Y4As3P (Pm-3m)

Y4As3P was modelled from YAs (Fm-3m) by replacing 25% of the As by P in an ordered pattern.

Method
VASP relaxed the cell in PBEsol, with PBE PAW potentials (P, As, Y_sv), a 450 eV cutoff, Gaussian smearing of 0.1 eV. A copy was also relaxed with the machine-learned potential PET-OMAD-S.

Computing times, on virtual CPUs of a shared Intel Xeon server
Method | k-points | One run
PBEsol (VASP) | 7×7×7 | 64 s on 1 CPU
PET-OMAD-S | n/a | under 1 s on 1 CPU
One run is the wall time to compute the 8-atom cell from scratch, at fixed geometry with those k-points, plus any analysis of its bands, orbitals and charges, which differs between methods.

The formation energy's elemental references include orthorhombic P. The thermal expansion is from quasi-harmonic theory to first order, for the perfect crystal. Against 85 measured crystals, PBEsol's mean coefficient was typically 8% off in insulators and 12% in metals, mostly too low, and one time in ten a quarter off or more. The phonons were computed in supercells, with k-meshes of their own. The learned potential's expansion is only a rough guide: typically 10% off PBEsol's, and at times a third or more. The heat capacity is that of harmonic phonons and any free electrons at the static lattice, with the work of expansion. Against 97 measured crystals, PBEsol's heat capacity was typically 1.5% off, and one time in ten 5% or more.

Structure
The crystal is cubic (Pm-3m). Its primitive cell in JSON:
{"lattice_angstrom": [[0.0, 0.0, -5.7143], [0.0, -5.7143, 0.0], [-5.7143, 0.0, 0.0]], "species": ["P", "As", "As", "As", "Y", "Y", "Y", "Y"], "fractional": [[0.5, 0.5, 0.5], [0.5, 0.0, 0.0], [0.0, 0.5, 0.0], [0.0, 0.0, 0.5], [0.0, 0.0, 0.0], [0.0, 0.5, 0.5], [0.5, 0.0, 0.5], [0.5, 0.5, 0.0]]}

Properties
Formation energy (eV/atom): PBEsol gives −1.603, PET-OMAD-S gives −1.611
Volume per atom (Å³): PBEsol gives 23.32, PET-OMAD-S gives 23.36
Mean linear thermal expansion coefficient at 300 K (10⁻⁶/K): PBEsol gives 9.67, PET-OMAD-S gives 7.01
Heat capacity at constant pressure at 300 K (J/(K·mol of atoms)): PBEsol gives 23.8, PET-OMAD-S gives 23.7

It has no band gap in PBEsol.

Stability
At 0 K, PBEsol finds no imaginary vibration at the zone centre. Its PBEsol energy of mixing from YAs and YP in the Fm-3m structure is +7 meV/atom.